Relaxed structures: C4H9PO4S

In C4H9PO4S, every S atom was replaced by Se or Te. Each began in the structure of C4H9PO4S, and the atoms and the lattice relaxed within its symmetry.

C4H9PO4S (Pc), relaxed in r2SCAN+rVV10:
{"group": "Pc", "cell": {"a": 7.059, "b": 5.088, "c": 12.958, "beta": 120.52}, "sites": [["C", "2a", 0.2234, 0.486, 0.5007], ["C", "2a", 0.3802, 0.3292, 0.4768], ["C", "2a", 0.3951, 0.3101, 0.7777], ["C", "2a", 0.5156, 0.4866, 0.2457], ["H", "2a", 0.0067, 0.0689, 0.6762], ["H", "2a", 0.1177, 0.35, 0.5141], ["H", "2a", 0.1187, 0.4016, 0.919], ["H", "2a", 0.3784, 0.0389, 0.3766], ["H", "2a", 0.6004, 0.3535, 0.3223], ["H", "2a", 0.6386, 0.4166, 0.7315], ["H", "2a", 0.6876, 0.1429, 0.1375], ["H", "2a", 0.7892, 0.1578, 0.0001], ["H", "2a", 0.9995, 0.383, 0.1778], ["O", "2a", 0.1999, 0.3483, 0.7495], ["O", "2a", 0.2759, 0.1388, 0.4003], ["O", "2a", 0.5081, 0.1115, 0.8355], ["O", "2a", 0.5766, 0.3752, 0.5219], ["P", "2a", 0.8736, 0.155, 0.1242], ["S", "2a", 0.3444, 0.2769, 0.12]]}

C4H9PO4Se (Pc), relaxed in rVV10:
{"group": "Pc", "cell": {"a": 7.364, "b": 5.185, "c": 13.318, "beta": 123.16}, "sites": [["C", "2a", 0.1611, 0.3109, 0.2783], ["C", "2a", 0.5727, 0.3303, 0.9752], ["C", "2a", 0.7595, 0.487, 0.9888], ["C", "2a", 0.9894, 0.4906, 0.7559], ["H", "2a", 0.0598, 0.3612, 0.8339], ["H", "2a", 0.2313, 0.1485, 0.5001], ["H", "2a", 0.3441, 0.0747, 0.1767], ["H", "2a", 0.3478, 0.3737, 0.6768], ["H", "2a", 0.3803, 0.041, 0.8777], ["H", "2a", 0.5868, 0.1414, 0.6462], ["H", "2a", 0.6946, 0.4007, 0.4059], ["H", "2a", 0.8463, 0.4141, 0.2444], ["H", "2a", 0.8856, 0.3572, 0.998], ["O", "2a", 0.1673, 0.107, 0.335], ["O", "2a", 0.2888, 0.3538, 0.2448], ["O", "2a", 0.4775, 0.3756, 0.0259], ["O", "2a", 0.5226, 0.1357, 0.8986], ["P", "2a", 0.3766, 0.1485, 0.6263], ["Se", "2a", 0.8931, 0.2538, 0.6188]]}

C4H9PO4Se (Pc), relaxed in r2SCAN+D3(BJ):
{"group": "Pc", "cell": {"a": 7.334, "b": 5.126, "c": 13.287, "beta": 122.84}, "sites": [["C", "2a", 0.2207, 0.4831, 0.491], ["C", "2a", 0.3789, 0.3287, 0.4748], ["C", "2a", 0.3948, 0.3071, 0.7783], ["C", "2a", 0.5182, 0.493, 0.2531], ["H", "2a", 0.002, 0.3825, 0.177], ["H", "2a", 0.0086, 0.0663, 0.6769], ["H", "2a", 0.1167, 0.3493, 0.5017], ["H", "2a", 0.1185, 0.4064, 0.9085], ["H", "2a", 0.3782, 0.0419, 0.3764], ["H", "2a", 0.6036, 0.3636, 0.3306], ["H", "2a", 0.6366, 0.4109, 0.7403], ["H", "2a", 0.7058, 0.1464, 0.1472], ["H", "2a", 0.7723, 0.1562, 0.002], ["O", "2a", 0.202, 0.3461, 0.7448], ["O", "2a", 0.2775, 0.1398, 0.3968], ["O", "2a", 0.5042, 0.1079, 0.837], ["O", "2a", 0.573, 0.373, 0.5256], ["P", "2a", 0.8754, 0.156, 0.127], ["Se", "2a", 0.3424, 0.259, 0.1186]]}

C4H9PO4Se (Pc), relaxed in r2SCAN+rVV10:
{"group": "Pc", "cell": {"a": 7.32, "b": 5.108, "c": 13.233, "beta": 122.7}, "sites": [["C", "2a", 0.2197, 0.4847, 0.4909], ["C", "2a", 0.3782, 0.3303, 0.4743], ["C", "2a", 0.3959, 0.3079, 0.7787], ["C", "2a", 0.5191, 0.4915, 0.2531], ["H", "2a", 0.0017, 0.3824, 0.1776], ["H", "2a", 0.0087, 0.0681, 0.6774], ["H", "2a", 0.1162, 0.35, 0.5024], ["H", "2a", 0.1167, 0.4047, 0.9081], ["H", "2a", 0.3788, 0.0416, 0.376], ["H", "2a", 0.6058, 0.3623, 0.3311], ["H", "2a", 0.6366, 0.4119, 0.7391], ["H", "2a", 0.7042, 0.1445, 0.1469], ["H", "2a", 0.773, 0.1555, 0.0018], ["O", "2a", 0.2034, 0.3474, 0.746], ["O", "2a", 0.2772, 0.1396, 0.3966], ["O", "2a", 0.5052, 0.1071, 0.8369], ["O", "2a", 0.5722, 0.3762, 0.5246], ["P", "2a", 0.8751, 0.1549, 0.1272], ["Se", "2a", 0.3419, 0.2557, 0.1187]]}

C4H9PO4Te (Pc), relaxed in rVV10:
{"group": "Pc", "cell": {"a": 7.783, "b": 5.206, "c": 13.085, "beta": 121.48}, "sites": [["C", "2a", 0.0085, 0.4964, 0.2678], ["C", "2a", 0.1697, 0.3086, 0.2821], ["C", "2a", 0.5658, 0.3303, 0.971], ["C", "2a", 0.7363, 0.4816, 0.9758], ["H", "2a", 0.0762, 0.3755, 0.8462], ["H", "2a", 0.2509, 0.1329, 0.5013], ["H", "2a", 0.3427, 0.3593, 0.6761], ["H", "2a", 0.345, 0.0875, 0.1777], ["H", "2a", 0.3819, 0.0429, 0.8775], ["H", "2a", 0.5785, 0.1339, 0.6514], ["H", "2a", 0.6693, 0.4032, 0.3931], ["H", "2a", 0.8463, 0.3506, 0.9754], ["H", "2a", 0.8811, 0.3949, 0.2629], ["O", "2a", 0.1776, 0.0944, 0.3341], ["O", "2a", 0.2886, 0.3665, 0.2475], ["O", "2a", 0.4797, 0.3831, 0.025], ["O", "2a", 0.5166, 0.1294, 0.8967], ["P", "2a", 0.378, 0.1359, 0.6276], ["Te", "2a", 0.8925, 0.2356, 0.6181]]}

C4H9PO4Te (Pc), relaxed in r2SCAN+D3(BJ):
{"group": "Pc", "cell": {"a": 7.763, "b": 5.152, "c": 13.177, "beta": 122.05}, "sites": [["C", "2a", 0.0066, 0.4924, 0.2647], ["C", "2a", 0.1704, 0.3038, 0.2824], ["C", "2a", 0.5644, 0.3288, 0.9707], ["C", "2a", 0.7365, 0.4793, 0.9769], ["H", "2a", 0.073, 0.3802, 0.8429], ["H", "2a", 0.2537, 0.1405, 0.5037], ["H", "2a", 0.3459, 0.0785, 0.1783], ["H", "2a", 0.3478, 0.3685, 0.6767], ["H", "2a", 0.3776, 0.0438, 0.8767], ["H", "2a", 0.5812, 0.1378, 0.6536], ["H", "2a", 0.6688, 0.4054, 0.3948], ["H", "2a", 0.8447, 0.346, 0.9761], ["H", "2a", 0.8785, 0.3896, 0.2581], ["O", "2a", 0.18, 0.0939, 0.3365], ["O", "2a", 0.2879, 0.359, 0.2482], ["O", "2a", 0.4814, 0.3807, 0.0251], ["O", "2a", 0.5115, 0.1326, 0.8953], ["P", "2a", 0.3808, 0.1434, 0.629], ["Te", "2a", 0.8943, 0.2414, 0.6177]]}

C4H9PO4Te (Pc), relaxed in r2SCAN+rVV10:
{"group": "Pc", "cell": {"a": 7.758, "b": 5.13, "c": 13.169, "beta": 122.18}, "sites": [["C", "2a", 0.0057, 0.4938, 0.2645], ["C", "2a", 0.1699, 0.3045, 0.2826], ["C", "2a", 0.5639, 0.3307, 0.9704], ["C", "2a", 0.7364, 0.481, 0.9765], ["H", "2a", 0.0718, 0.3787, 0.8432], ["H", "2a", 0.2551, 0.14, 0.5038], ["H", "2a", 0.3469, 0.0802, 0.1787], ["H", "2a", 0.3494, 0.3687, 0.6773], ["H", "2a", 0.376, 0.0438, 0.8764], ["H", "2a", 0.5836, 0.1363, 0.6545], ["H", "2a", 0.6686, 0.4033, 0.3941], ["H", "2a", 0.8448, 0.3463, 0.9759], ["H", "2a", 0.8765, 0.3905, 0.2569], ["O", "2a", 0.1792, 0.0933, 0.3367], ["O", "2a", 0.2881, 0.3599, 0.249], ["O", "2a", 0.4809, 0.3842, 0.0247], ["O", "2a", 0.5108, 0.1329, 0.8952], ["P", "2a", 0.3825, 0.1425, 0.6294], ["Te", "2a", 0.8951, 0.238, 0.6175]]}
